Relaxed structures: TiCo2Ga

Biaxial strain was applied to TiCo2Ga in the (001) plane. Positive strain is tensile. The atoms and the rest of the lattice relaxed, so that the only stress is the imposed one.

TiCo2Ga (Fm-3m), spin-polarized, relaxed in LDA (VASP):
{"group": "Fm-3m", "cell": {"a": 5.691}, "sites": [["Co", "8c", 0.25, 0.25, 0.25], ["Ga", "4b", 0, 0, 0.5], ["Ti", "4a", 0, 0, 0]]}

TiCo2Ga (Fm-3m), spin-polarized, relaxed in r2SCAN-L (VASP):
{"group": "Fm-3m", "cell": {"a": 5.799}, "sites": [["Co", "8c", 0.25, 0.25, 0.25], ["Ga", "4b", 0, 0, 0.5], ["Ti", "4a", 0, 0, 0]]}

TiCo2Ga (Fm-3m), +1.5% biaxial strain in the (001) plane, spin-polarized, relaxed in r2SCAN (our DFT code):
{"group": "I4/mmm", "cell": {"a": 4.157, "c": 5.709}, "sites": [["Co", "4d", 0, 0.5, 0.25], ["Ga", "2b", 0, 0, 0.5], ["Ti", "2a", 0, 0, 0]]}

TiCo2Ga (Fm-3m), +1.5% biaxial strain in the (001) plane, spin-polarized, relaxed in PBEsol (our DFT code):
{"group": "I4/mmm", "cell": {"a": 4.129, "c": 5.654}, "sites": [["Co", "4d", 0, 0.5, 0.25], ["Ga", "2b", 0, 0, 0.5], ["Ti", "2a", 0, 0, 0]]}

TiCo2Ga (Fm-3m), +1.5% biaxial strain in the (001) plane, spin-polarized, relaxed in LDA (VASP):
{"group": "I4/mmm", "cell": {"a": 4.085, "c": 5.556}, "sites": [["Co", "4d", 0, 0.5, 0.25], ["Ga", "2b", 0, 0, 0.5], ["Ti", "2a", 0, 0, 0]]}

TiCo2Ga (Fm-3m), +3% biaxial strain in the (001) plane, spin-polarized, relaxed in r2SCAN (our DFT code):
{"group": "I4/mmm", "cell": {"a": 4.218, "c": 5.633}, "sites": [["Co", "4d", 0, 0.5, 0.25], ["Ga", "2b", 0, 0, 0.5], ["Ti", "2a", 0, 0, 0]]}

TiCo2Ga (Fm-3m), +3% biaxial strain in the (001) plane, spin-polarized, relaxed in PBEsol (our DFT code):
{"group": "I4/mmm", "cell": {"a": 4.19, "c": 5.558}, "sites": [["Co", "4d", 0, 0.5, 0.25], ["Ga", "2b", 0, 0, 0.5], ["Ti", "2a", 0, 0, 0]]}

TiCo2Ga (Fm-3m), +3% biaxial strain in the (001) plane, spin-polarized, relaxed in LDA (VASP) (doubtful):
{"group": "I4/mmm", "cell": {"a": 4.145, "c": 5.475}, "sites": [["Co", "4d", 0, 0.5, 0.25], ["Ga", "2b", 0, 0, 0.5], ["Ti", "2a", 0, 0, 0]]}

TiCo2Ga (Fm-3m), +3% biaxial strain in the (001) plane, spin-polarized, relaxed in r2SCAN-L (VASP):
{"group": "I4/mmm", "cell": {"a": 4.223, "c": 5.609}, "sites": [["Co", "4d", 0, 0.5, 0.25], ["Ga", "2b", 0, 0, 0.5], ["Ti", "2a", 0, 0, 0]]}

TiCo2Ga (Fm-3m), +4.5% biaxial strain in the (001) plane, spin-polarized, relaxed in r2SCAN (our DFT code):
{"group": "I4/mmm", "cell": {"a": 4.28, "c": 5.55}, "sites": [["Co", "4d", 0, 0.5, 0.25], ["Ga", "2b", 0, 0, 0.5], ["Ti", "2a", 0, 0, 0]]}

TiCo2Ga (Fm-3m), +4.5% biaxial strain in the (001) plane, spin-polarized, relaxed in PBEsol (our DFT code):
{"group": "I4/mmm", "cell": {"a": 4.251, "c": 5.49}, "sites": [["Co", "4d", 0, 0.5, 0.25], ["Ga", "2b", 0, 0, 0.5], ["Ti", "2a", 0, 0, 0]]}

TiCo2Ga (Fm-3m), +4.5% biaxial strain in the (001) plane, spin-polarized, relaxed in LDA (VASP) (doubtful):
{"group": "I4/mmm", "cell": {"a": 4.206, "c": 5.418}, "sites": [["Co", "4d", 0, 0.5, 0.25], ["Ga", "2b", 0, 0, 0.5], ["Ti", "2a", 0, 0, 0]]}

TiCo2Ga (Fm-3m), +4.5% biaxial strain in the (001) plane, other dimensions held, spin-polarized, relaxed in r2SCAN (our DFT code) (doubtful):
{"group": "I4/mmm", "cell": {"a": 4.28, "c": 5.792}, "sites": [["Co", "4d", 0, 0.5, 0.25], ["Ga", "2b", 0, 0, 0.5], ["Ti", "2a", 0, 0, 0]]}

TiCo2Ga (Fm-3m), +4.5% biaxial strain in the (001) plane, other dimensions held, spin-polarized, relaxed in PBEsol (our DFT code):
{"group": "I4/mmm", "cell": {"a": 4.251, "c": 5.753}, "sites": [["Co", "4d", 0, 0.5, 0.25], ["Ga", "2b", 0, 0, 0.5], ["Ti", "2a", 0, 0, 0]]}

TiCo2Ga (Fm-3m), +4.5% biaxial strain in the (001) plane, other dimensions held, spin-polarized, relaxed in LDA (VASP):
{"group": "I4/mmm", "cell": {"a": 4.206, "c": 5.691}, "sites": [["Co", "4d", 0, 0.5, 0.25], ["Ga", "2b", 0, 0, 0.5], ["Ti", "2a", 0, 0, 0]]}

TiCo2Ga (Fm-3m), +4.5% biaxial strain in the (001) plane, other dimensions held, spin-polarized, relaxed in r2SCAN-L (VASP):
{"group": "I4/mmm", "cell": {"a": 4.285, "c": 5.799}, "sites": [["Co", "4d", 0, 0.5, 0.25], ["Ga", "2b", 0, 0, 0.5], ["Ti", "2a", 0, 0, 0]]}
